Crystal record: Sc3GaP4 (Pm)

Sc3GaP4 was modelled from In3GaP4 (Pm; itself made from InP by substitution) by replacing In by Sc.

We optimised the atoms and lattice with plane-wave r2SCAN in our DFT code, keeping the symmetry. For comparison we relaxed it with PBEsol (our DFT code).

Computing times, on virtual CPUs of a shared Intel Xeon server
Method | k-points | One run
r2SCAN (our DFT code) | 6×9×5 | 2.4 min on 2 CPUs
r2SCAN (VASP) | 6×9×5 | not given
PBEsol (our DFT code) | 6×9×5 | 3.3 min on 1 CPU
HSE06 (our DFT code) | 6×9×5 | 2.9 min on 8 CPUs
One run is the wall time to compute the 8-atom cell from scratch, at fixed geometry with those k-points, plus any analysis of its bands, orbitals and charges, which differs between methods.

The cell's proportions changed by 38% as it relaxed. The formation energy's elemental references include orthorhombic P. The density of states is a broadened average over interpolated bands, and can be 20% or more from the value at the Fermi level itself.

data_Sc3GaP4
_symmetry_space_group_name_H-M 'Pm'
_symmetry_Int_Tables_number 6
_cell_length_a 5.406
_cell_length_b 4.268
_cell_length_c 7.752
_cell_angle_alpha 90
_cell_angle_beta 90.17
_cell_angle_gamma 90
loop_
_atom_site_label
_atom_site_fract_x
_atom_site_fract_y
_atom_site_fract_z
P1 0.0461 0.5 0.1626
P2 0.5779 0.5 0.8572
P3 0.073 0 0.6609
P4 0.5794 0 0.3182
Ga1 0.48 0.5 0.1641
Sc1 0.0822 0.5 0.8398
Sc2 0.5767 0 0.6653
Sc3 0.0847 0 0.3319

Property | Method and value
Formation energy (eV/atom) | r2SCAN gives −1.079, PBEsol gives −0.914
Volume per atom (Å³) | r2SCAN gives 22.36, PBEsol gives 21.53
Density of states at E_F (states/eV per atom) | r2SCAN gives 0.06, PBEsol gives 0.10

It has no band gap in r2SCAN, and the states at the Fermi level are mainly Sc d. The machine-learned potential SevenNet-0 has no result, as it relaxes the crystal to another structure.